Relaxed structures: HfNi2Si2

In HfNi2Si2, every Ni atom was replaced by Co, Cu or Ru. Each began in the structure of HfNi2Si2, and the atoms and the lattice relaxed within its symmetry.

HfNi2Si2 (I4/mmm), relaxed in MS0 (VASP):
{"group": "I4/mmm", "cell": {"a": 3.727, "c": 9.506}, "sites": [["Hf", "2a", 0, 0, 0], ["Ni", "4d", 0, 0.5, 0.25], ["Si", "4e", 0, 0, 0.3802]]}

HfCo2Si2 (I4/mmm), relaxed in MS0 (VASP):
{"group": "I4/mmm", "cell": {"a": 3.692, "c": 9.48}, "sites": [["Co", "4d", 0, 0.5, 0.25], ["Hf", "2a", 0, 0, 0], ["Si", "4e", 0, 0, 0.3786]]}

HfCu2Si2 (I4/mmm), relaxed in MS0 (VASP):
{"group": "I4/mmm", "cell": {"a": 3.698, "c": 10.091}, "sites": [["Cu", "4d", 0, 0.5, 0.25], ["Hf", "2a", 0, 0, 0], ["Si", "4e", 0, 0, 0.3888]]}

HfRu2Si2 (I4/mmm), relaxed in MS0 (VASP):
{"group": "I4/mmm", "cell": {"a": 4.067, "c": 9.187}, "sites": [["Hf", "2a", 0, 0, 0], ["Ru", "4d", 0, 0.5, 0.25], ["Si", "4e", 0, 0, 0.3749]]}

HfRu2Si2 (I4/mmm), held on the lattice of HfNi2Si2, relaxed in r2SCAN (our DFT code):
{"group": "I4/mmm", "cell": {"a": 3.724, "c": 9.623}, "sites": [["Hf", "2a", 0, 0, 0], ["Ru", "4d", 0, 0.5, 0.25], ["Si", "4e", 0, 0, 0.3853]]}

HfRu2Si2 (I4/mmm), held on the lattice of HfNi2Si2, relaxed in PBEsol (our DFT code):
{"group": "I4/mmm", "cell": {"a": 3.711, "c": 9.61}, "sites": [["Hf", "2a", 0, 0, 0], ["Ru", "4d", 0, 0.5, 0.25], ["Si", "4e", 0, 0, 0.3859]]}

HfRu2Si2 (I4/mmm), held on the lattice of HfNi2Si2, relaxed in MS0 (VASP):
{"group": "I4/mmm", "cell": {"a": 3.727, "c": 9.507}, "sites": [["Hf", "2a", 0, 0, 0], ["Ru", "4d", 0, 0.5, 0.25], ["Si", "4e", 0, 0, 0.3854]]}
